Relaxed structures: ScHBrI

In ScHBrI, a fraction x of the H atoms was replaced by F. Every composition used one cell of 12 atoms with 3 of these sites, and the atoms and the lattice relaxed.

ScHBrI (R3m), relaxed in r2SCAN+D3(BJ) (our DFT code):
{"group": "R3m", "cell": {"a": 3.698, "c": 21.759}, "sites": [["Br", "3a", 0, 0, 0.5839], ["H", "3a", 0, 0, 0.3351], ["I", "3a", 0, 0, 0.7604], ["Sc", "3a", 0, 0, 0.9998]]}

ScHBrI (R3m), relaxed in vdW-DF2 (VASP):
{"group": "R3m", "cell": {"a": 3.817, "c": 22.551}, "sites": [["Br", "3a", 0, 0, 0.5843], ["H", "3a", 0, 0, 0.3348], ["I", "3a", 0, 0, 0.7604], ["Sc", "3a", 0, 0, 0.9998]]}

ScHBrI (R3m), relaxed in vdW-DF-cx (SIESTA):
{"group": "R3m", "cell": {"a": 3.687, "c": 21.603}, "sites": [["Br", "3a", 0, 0, 0.5827], ["H", "3a", 0, 0, 0.3352], ["I", "3a", 0, 0, 0.7617], ["Sc", "3a", 0, 0, 0.9997]]}

Sc3H2FBr3I3 (Cm), relaxed in rVV10 (our DFT code):
{"group": "Cm", "cell": {"a": 6.55, "b": 11.344, "c": 7.584, "beta": 106.73}, "sites": [["Br", "2a", 0.2383, 0.5, 0.2544], ["Br", "4b", 0.2576, 0.1732, 0.2534], ["F", "2a", 0.0013, 0, 0.0052], ["H", "4b", 0.4979, 0.1667, 0.993], ["I", "2a", 0.0646, 0.5, 0.7112], ["I", "4b", 0.0734, 0.1692, 0.7113], ["Sc", "2a", 0.3408, 0, 0.0003], ["Sc", "4b", 0.3297, 0.3296, 0]]}

Sc3H2FBr3I3 (Cm), relaxed in vdW-DF2 (VASP):
{"group": "Cm", "cell": {"a": 6.686, "b": 11.582, "c": 7.855, "beta": 106.49}, "sites": [["Br", "2a", 0.2368, 0.5, 0.2486], ["Br", "4b", 0.2556, 0.1729, 0.2476], ["F", "2a", 0.0009, 0, 0.0041], ["H", "4b", 0.4982, 0.1666, 0.9939], ["I", "2a", 0.0667, 0.5, 0.7166], ["I", "4b", 0.0749, 0.1691, 0.7167], ["Sc", "2a", 0.3415, 0, 0.0003], ["Sc", "4b", 0.3294, 0.3293, 0.0001]]}

Sc3H2FBr3I3 (Cm), relaxed in HSE06+D3(BJ) (our DFT code):
{"group": "Cm", "cell": {"a": 6.41, "b": 11.103, "c": 7.399, "beta": 106.79}, "sites": [["Br", "2a", 0.4284, 0.5, 0.7446], ["Br", "4b", 0.4085, 0.1734, 0.7457], ["F", "2a", 0.1651, 0.5, 0.994], ["H", "4b", 0.169, 0.1667, 0.0076], ["I", "2a", 0.1025, 0, 0.2893], ["I", "4b", 0.0933, 0.3307, 0.2892], ["Sc", "2a", 0.326, 0, 0], ["Sc", "4b", 0.3371, 0.3297, 0.0004]]}

Sc3H2FBr3I3 (Cm), relaxed in vdW-DF-cx (SIESTA):
{"group": "Cm", "cell": {"a": 6.47, "b": 11.206, "c": 7.536, "beta": 106.61}, "sites": [["Br", "2a", 0.428, 0.5, 0.747], ["Br", "4b", 0.4099, 0.1728, 0.7478], ["F", "2a", 0.1654, 0.5, 0.9951], ["H", "4b", 0.169, 0.1667, 0.0073], ["I", "2a", 0.1007, 0, 0.2873], ["I", "4b", 0.0932, 0.3311, 0.2873], ["Sc", "2a", 0.3258, 0, 0.9997], ["Sc", "4b", 0.337, 0.3296, 0.9999]]}

Sc3HF2Br3I3 (Cm), relaxed in rVV10 (our DFT code):
{"group": "Cm", "cell": {"a": 6.622, "b": 11.468, "c": 7.61, "beta": 106.86}, "sites": [["Br", "2a", 0.1001, 0, 0.2536], ["Br", "4b", 0.0771, 0.3411, 0.255], ["F", "4b", 0.334, 0.3333, 0.0028], ["H", "2a", 0.3307, 0, 0.9905], ["I", "2a", 0.4097, 0.5, 0.7088], ["I", "4b", 0.3997, 0.1637, 0.709], ["Sc", "2a", 0.1571, 0.5, 0], ["Sc", "4b", 0.1714, 0.1619, 0.9999]]}

Sc3HF2Br3I3 (Cm), relaxed in vdW-DF2 (VASP):
{"group": "Cm", "cell": {"a": 6.754, "b": 11.701, "c": 7.876, "beta": 106.64}, "sites": [["Br", "2a", 0.0979, 0, 0.2478], ["Br", "4b", 0.0755, 0.3409, 0.2491], ["F", "4b", 0.3337, 0.3333, 0.002], ["H", "2a", 0.3312, 0, 0.9915], ["I", "2a", 0.4112, 0.5, 0.7147], ["I", "4b", 0.4015, 0.1637, 0.7147], ["Sc", "2a", 0.1562, 0.5, 0.0003], ["Sc", "4b", 0.172, 0.1614, 0.0001]]}

Sc3HF2Br3I3 (Cm), relaxed in HSE06+D3(BJ) (our DFT code):
{"group": "Cm", "cell": {"a": 6.492, "b": 11.243, "c": 7.439, "beta": 106.93}, "sites": [["Br", "2a", 0.1012, 0, 0.2541], ["Br", "4b", 0.077, 0.3415, 0.2554], ["F", "4b", 0.3342, 0.3334, 0.0036], ["H", "2a", 0.3303, 0, 0.9897], ["I", "2a", 0.41, 0.5, 0.7087], ["I", "4b", 0.3994, 0.1636, 0.7089], ["Sc", "2a", 0.1568, 0.5, 0.9994], ["Sc", "4b", 0.1713, 0.1618, 0.9994]]}

ScFBrI (R3m), relaxed in r2SCAN+D3(BJ) (our DFT code):
{"group": "R3m", "cell": {"a": 3.819, "c": 22.039}, "sites": [["Br", "3a", 0, 0, 0.5832], ["F", "3a", 0, 0, 0.3334], ["I", "3a", 0, 0, 0.7626], ["Sc", "3a", 0, 0, 0]]}

ScFBrI (R3m), relaxed in rVV10 (our DFT code):
{"group": "R3m", "cell": {"a": 3.857, "c": 21.936}, "sites": [["Br", "3a", 0, 0, 0.5814], ["F", "3a", 0, 0, 0.3335], ["I", "3a", 0, 0, 0.7644], ["Sc", "3a", 0, 0, 0.9999]]}

ScFBrI (started in R3m), relaxed in vdW-DF2 (VASP):
{"group": "Cm", "cell": {"a": 6.814, "b": 3.934, "c": 7.902, "beta": 106.7}, "sites": [["Br", "2a", 0.0834, 0.5, 0.7502], ["F", "2a", 0.3337, 0, 0.001], ["I", "2a", 0.2624, 0.5, 0.2873], ["Sc", "2a", 0.4998, 0.5, 0.9994]]}

ScFBrI (started in R3m), relaxed in HSE06+D3(BJ) (our DFT code):
{"group": "Cm", "cell": {"a": 6.558, "b": 3.786, "c": 7.486, "beta": 106.99}, "sites": [["Br", "2a", 0.4186, 0, 0.2557], ["F", "2a", 0.1667, 0.5, 0], ["I", "2a", 0.2356, 0, 0.707], ["Sc", "2a", 0.4998, 0.5, 0.9994]]}

ScFBrI (started in R3m), relaxed in vdW-DF-cx (SIESTA):
{"group": "Cm", "cell": {"a": 6.61, "b": 3.816, "c": 7.586, "beta": 106.88}, "sites": [["Br", "2a", 0.0822, 0.5, 0.7464], ["F", "2a", 0.3335, 0, 0.0006], ["I", "2a", 0.2636, 0.5, 0.2909], ["Sc", "2a", 0.5, 0.5, 0]]}
